Cu4ZnHgSn2Se6Te2 (Cm)

This crystal was built from Cu2HgSnSe3Te (Cm) by replacing 50% of the Hg by Zn in an ordered pattern.

Method
The geometry is from r2SCAN (VASP, 500 eV cutoff) under symmetry constraints. Values from PBEsol (Quantum ESPRESSO) and the machine-learned potential SevenNet-0 follow a separate relaxation.

Computing times, on virtual CPUs of a shared Intel Xeon server
Method | k-points | One run
r2SCAN (VASP) | 5×5×4 | not given
r2SCAN (GPAW) | 5×5×4 | 26 min on 8 CPUs
PBEsol (Quantum ESPRESSO) | 5×5×4 | not given
SevenNet-0 | n/a | under 1 s on 1 CPU
One run is the wall time to compute the 16-atom cell from scratch, at fixed geometry with those k-points, plus any analysis of its bands, orbitals and charges, which differs between methods.

Properties
Method | Formation energy (eV/atom) | Volume per atom (Å³) | Bulk modulus (GPa)
r2SCAN | −0.348 | 25.25 | n/a
PBEsol | −0.248 | 24.72 | n/a
SevenNet-0 | −0.308 | 26.12 | 48

It has no band gap in r2SCAN.

Stability
At 0 K, SevenNet-0 finds no imaginary vibration at the zone centre. Its r2SCAN energy of mixing from Cu2HgSnSe3Te and Cu2ZnSnSe3Te in the Cm structure is +4 meV/atom.

Structure
data_Cu4ZnHgSn2Se6Te2
_symmetry_space_group_name_H-M 'Cm'
_symmetry_Int_Tables_number 8
_cell_length_a 11.685
_cell_length_b 8.292
_cell_length_c 8.34
_cell_angle_alpha 90
_cell_angle_beta 90.33
_cell_angle_gamma 90
loop_
_atom_site_label
_atom_site_fract_x
_atom_site_fract_y
_atom_site_fract_z
Cu1 0.4998 0.2329 0.4959
Cu2 0.4985 0.2596 0.0054
Se1 0.6246 0 0.4889
Se2 0.1135 0 0.0033
Se3 0.387 0.255 0.2504
Se4 0.3993 0.2553 0.7496
Sn1 0.7604 0 0.7397
Sn2 0.2559 0 0.2393
Te1 0.618 0 0.0076
Te2 0.1083 0 0.4947
Zn1 0.7597 0 0.2575
Hg1 0.2579 0 0.7546